Relaxed structures: MgGa2O4

In MgGa2O4, one Ga atom in 8 was replaced by Ge or In. All runs used one cell of 28 atoms, in which the atoms and the lattice relaxed.

Ge substituting for Ga in MgGa2O4 (I41/amd), 1 in 8, relaxed in PBE (VASP):
{"group": "P2/m", "cell": {"a": 6.017, "b": 6.008, "c": 8.508, "beta": 90.11}, "sites": [["Ga", "1b", 0, 0.5, 0], ["Ga", "1c", 0, 0, 0.5], ["Ga", "1e", 0.5, 0.5, 0], ["Ga", "4o", 0.2476, 0.2512, 0.7526], ["Ge", "1g", 0.5, 0, 0.5], ["Mg", "2m", 0.2491, 0, 0.1241], ["Mg", "2n", 0.2503, 0.5, 0.3732], ["O", "2m", 0.0219, 0, 0.7385], ["O", "2m", 0.4771, 0, 0.7395], ["O", "2n", 0.0211, 0.5, 0.7618], ["O", "2n", 0.4767, 0.5, 0.7611], ["O", "4o", 0.25, 0.2281, 0.5113], ["O", "4o", 0.2501, 0.2721, 0.9894]]}

In substituting for Ga in MgGa2O4 (I41/amd), 1 in 8, relaxed in PBE (VASP):
{"group": "P2/m", "cell": {"a": 6.06, "b": 6.018, "c": 8.521, "beta": 90.57}, "sites": [["Ga", "1b", 0, 0.5, 0], ["Ga", "1c", 0, 0, 0.5], ["Ga", "1e", 0.5, 0.5, 0], ["Ga", "4o", 0.2436, 0.2512, 0.7542], ["In", "1g", 0.5, 0, 0.5], ["Mg", "2m", 0.2515, 0, 0.1207], ["Mg", "2n", 0.2472, 0.5, 0.373], ["O", "2m", 0.0163, 0, 0.7405], ["O", "2m", 0.4676, 0, 0.755], ["O", "2n", 0.0196, 0.5, 0.7652], ["O", "2n", 0.4761, 0.5, 0.7608], ["O", "4o", 0.2344, 0.238, 0.5158], ["O", "4o", 0.2489, 0.2746, 0.9901]]}
